Ti4C2SbP (P-6m2)

The starting structure is a calculated one from the Open Quantum Materials Database.

How was it computed?
Structure relaxed by r2SCAN in our DFT code. Relaxed separately: PBEsol (our DFT code).

Computing times, on virtual CPUs of a shared AMD EPYC server
Method | k-points | One run
r2SCAN (our DFT code) | 14×14×3 | 67 s on 1 CPU
PBEsol (our DFT code) | 14×14×3 | 41 s on 1 CPU
r2SCAN-L (VASP) | 14×14×3 | not given
SCAN (VASP) | 14×14×3 | not given
HISS (our DFT code) | 11×11×3 | 69 s on 4 CPUs
HSE06 (our DFT code) | 11×11×3 | 58 s on 4 CPUs
One run is the wall time to compute the 8-atom cell from scratch, at fixed geometry with those k-points, plus any analysis of its bands, orbitals and charges, which differs between methods.

The formation energy's elemental references include diamond-cubic C and orthorhombic P. The resistivity is only the part that phonons cause in a perfect, ordered crystal, by the Boltzmann equation with harmonic phonons and no thermal expansion. In tests, half of 74 compounds measured 1.1 to 2 times r2SCAN's value, or 1.2 to 2.1 times PBEsol's, in part from their defects. A quarter measured more, carbides often several times as much, and a few about a third less than was computed. The mean over directions is the inverse of the mean conductivity, and is near a polycrystal's value.

What does the calculation predict?
Formation energy (eV/atom): r2SCAN gives −0.991, PBEsol gives −0.954
Volume per atom (Å³): r2SCAN gives 13.73, PBEsol gives 13.36
Resistivity from phonons at 300 K (mean over directions), in μΩ cm: r2SCAN gives 56.4, PBEsol gives 39.5
Bulk modulus (GPa): PBEsol gives 170

It has no band gap in r2SCAN, and the states at the Fermi level are mainly Ti d. It has none in HISS or HSE06 either.

What is known of its stability?
At 0 K, r2SCAN finds no imaginary vibration in a supercell of 400 atoms.

Where are the atoms?
The crystal is hexagonal (P-6m2). Its primitive cell in POSCAR format:
Ti4C2SbP
1.0
3.2077 0 0
-1.6039 2.778 0
0 0 12.327
C P Ti Sb
2 1 4 1
Direct
0.6667 0.3333 0.2684
0.6667 0.3333 0.7316
0.3333 0.6667 0.5
0 0 0.3636
0 0 0.6364
0.3333 0.6667 0.1802
0.3333 0.6667 0.8198
0 0 0